Relaxed structures: Cu2GeSeTe2

Films of Cu2GeSeTe2 with (100) faces were cut to different thicknesses. Each has the bulk's composition, and bare surfaces. Indices refer to the conventional cell of the ordered crystal (Imm2). The in-plane lattice was held at the bulk's, and all atoms relaxed.

Cu2GeSeTe2 (Imm2), relaxed in PBEsol (VASP):
{"group": "Imm2", "cell": {"a": 4.228, "b": 12.337, "c": 5.638}, "sites": [["Cu", "4d", 0, 0.3412, 0.0003], ["Ge", "2a", 0, 0, 0.0148], ["Se", "2b", 0, 0.5, 0.7625], ["Te", "4d", 0, 0.1721, 0.7428]]}

The (100) surface of Cu2GeSeTe2 (Imm2), 4.2 Å film, relaxed in r2SCAN (VASP):
12
Lattice="5.7058 0 0 0 12.4192 0 0 0 15.1202" pbc="T T F"
Te 4.038 4.023 6.106
Te 4.038 8.396 6.106
Se 4.083 0 6.762
Ge 3.027 6.21 6.922
Cu 3.067 2.079 7.349
Cu 3.067 10.34 7.349
Cu 0.214 4.131 7.771
Cu 0.214 8.288 7.771
Ge 0.174 0 8.199
Se 1.23 6.21 8.358
Te 1.185 2.187 9.015
Te 1.185 10.232 9.015

The (100) surface of Cu2GeSeTe2 (Imm2), 4.2 Å film, relaxed in PBEsol (VASP):
12
Lattice="5.637 0 0 0 12.3367 0 0 0 15.1202" pbc="T T F"
Te 3.994 3.974 6.102
Te 3.994 8.363 6.102
Se 4.027 0 6.73
Ge 2.996 6.168 6.922
Cu 3.026 2.049 7.349
Cu 3.026 10.288 7.349
Cu 0.207 4.119 7.771
Cu 0.207 8.218 7.771
Ge 0.178 0 8.198
Se 1.209 6.168 8.39
Te 1.175 2.195 9.018
Te 1.175 10.142 9.018

The (100) surface of Cu2GeSeTe2 (Imm2), 6.4 Å film, relaxed in r2SCAN (VASP):
18
Lattice="5.7058 0 0 0 12.4192 0 0 0 17.2404" pbc="T T F"
Te 4.269 4.111 6.316
Te 4.269 8.308 6.316
Se 4.265 0 6.567
Ge 2.912 6.21 6.784
Cu 3.158 2.007 7.083
Cu 3.158 10.412 7.083
Ge 5.449 0 8.62
Te 1.212 2.167 8.62
Cu 5.382 4.235 8.62
Se 1.258 6.21 8.62
Cu 5.382 8.184 8.62
Te 1.212 10.252 8.62
Cu 3.158 2.007 10.157
Cu 3.158 10.412 10.157
Ge 2.912 6.21 10.456
Se 4.265 0 10.673
Te 4.269 4.111 10.924
Te 4.269 8.308 10.924

The (100) surface of Cu2GeSeTe2 (Imm2), 6.4 Å film, relaxed in PBEsol (VASP):
18
Lattice="5.637 0 0 0 12.3367 0 0 0 17.2404" pbc="T T F"
Te 4.232 4.065 6.31
Te 4.232 8.271 6.31
Se 4.217 0 6.55
Ge 2.915 6.168 6.859
Cu 3.138 1.987 7.123
Cu 3.138 10.35 7.123
Ge 5.379 0 8.62
Te 1.184 2.182 8.62
Cu 5.257 4.225 8.62
Se 1.184 6.168 8.62
Cu 5.257 8.111 8.62
Te 1.184 10.155 8.62
Cu 3.138 1.987 10.117
Cu 3.138 10.35 10.117
Ge 2.915 6.168 10.381
Se 4.217 0 10.691
Te 4.232 4.065 10.93
Te 4.232 8.271 10.93

The (100) surface of Cu2GeSeTe2 (Imm2), 8.5 Å film, relaxed in r2SCAN (VASP):
24
Lattice="5.7058 0 0 0 12.4192 0 0 0 19.3605" pbc="T T F"
Te 4.311 4.18 6.383
Te 4.311 8.239 6.383
Se 4.269 0 6.503
Ge 2.741 6.21 6.728
Cu 3.221 2.033 7.001
Cu 3.221 10.386 7.001
Ge 5.554 0 8.471
Te 1.317 2.154 8.595
Cu 5.545 4.255 8.616
Cu 5.545 8.164 8.616
Te 1.317 10.265 8.595
Se 1.287 6.21 8.756
Se 4.14 0 10.605
Cu 2.692 1.955 10.744
Cu 2.692 10.465 10.744
Te 4.17 4.056 10.765
Te 4.17 8.364 10.765
Ge 2.701 6.21 10.89
Cu 0.368 4.177 12.36
Cu 0.368 8.243 12.36
Ge 5.594 0 12.632
Se 1.416 6.21 12.858
Te 1.458 2.029 12.977
Te 1.458 10.39 12.977

The (100) surface of Cu2GeSeTe2 (Imm2), 8.5 Å film, relaxed in PBEsol (VASP):
24
Lattice="5.637 0 0 0 12.3367 0 0 0 19.3605" pbc="T T F"
Se 4.213 0 6.45
Te 4.279 4.205 6.461
Te 4.279 8.132 6.461
Ge 2.561 6.168 6.685
Cu 3.224 2.025 6.976
Cu 3.224 10.311 6.976
Ge 5.499 0 8.434
Te 1.32 2.177 8.549
Te 1.32 10.16 8.549
Cu 5.477 4.252 8.68
Cu 5.477 8.085 8.68
Se 1.251 6.168 8.83
Se 4.07 0 10.53
Cu 2.659 1.916 10.681
Cu 2.659 10.42 10.681
Te 4.139 3.991 10.812
Te 4.139 8.345 10.812
Ge 2.68 6.168 10.926
Cu 0.406 4.143 12.385
Cu 0.406 8.194 12.385
Ge 5.379 0 12.676
Te 1.46 1.964 12.9
Se 1.394 6.168 12.911
Te 1.46 10.373 12.9
